Tetragonal Zr2Ni2Ag from first principles

The starting structure is a calculated one from the Open Quantum Materials Database.

Our DFT code relaxed the cell in r2SCAN, with our DFT code's soft PAW datasets, plane waves to 500 eV, Gaussian smearing of 0.1 eV. That geometry also served for the hybrid HSE06 (our DFT code). A copy was also relaxed with PBEsol (our DFT code) and the machine-learned potential PET-OMat-S.

Computing times, on virtual CPUs of a shared AMD EPYC server
Method | k-points | One run
r2SCAN (our DFT code) | 5×5×11 | 44 s on 1 CPU
r2SCAN (VASP) | 5×5×11 | not given
PBEsol (our DFT code) | 5×5×11 | 40 s on 1 CPU
r2SCAN+rVV10 (our DFT code) | 5×5×11 | 28 s on 1 CPU
HSE06 (our DFT code) | 5×5×10 | 59 s on 8 CPUs
PET-OMat-S | n/a | under 1 s on 1 CPU
One run is the wall time to compute the 10-atom cell from scratch, at fixed geometry with those k-points, plus any analysis of its bands, orbitals and charges, which differs between methods.

The properties listed below are for a state with no moment on Ni. HSE06 tends to make a metal's bands too wide and its moments too large, so a GGA is often nearer to measurement. The density of states is a broadened average over interpolated bands, and can be 20% or more from the value at the Fermi level itself.

The crystal is tetragonal, P4/mbm (No. 127), with a = 7.097 Å, c = 3.269 Å. Its sites are Ni 4h (0.125, 0.375, 1/2); Zr 4g (0.329, 0.171, 0); Ag 2b (0, 0, 1/2).

At 0 K, PBEsol finds no imaginary vibration at the zone centre, though PET-OMat-S finds it unstable, with imaginary vibration in a supercell of 40 atoms (down to 41i cm⁻¹).

Property | r2SCAN | HSE06 | PBEsol | PET-OMat-S
Formation energy (eV/atom) | −0.364 | n/a | −0.402 | −0.390
Volume per atom (Å³) | 16.47 | n/a | 16.07 | 16.73
Bulk modulus (GPa) | n/a | n/a | 150 | 127
Density of states at E_F (states/eV per atom) | 0.73 | 0.57 | 0.75 | n/a
Shear modulus (GPa) | n/a | n/a | 56 | 44
Debye temperature from elasticity (K) | n/a | n/a | 340 | 305
Highest phonon at Γ (cm⁻¹) | n/a | n/a | 254 | 239

It has no band gap in r2SCAN. It has none in HSE06 either.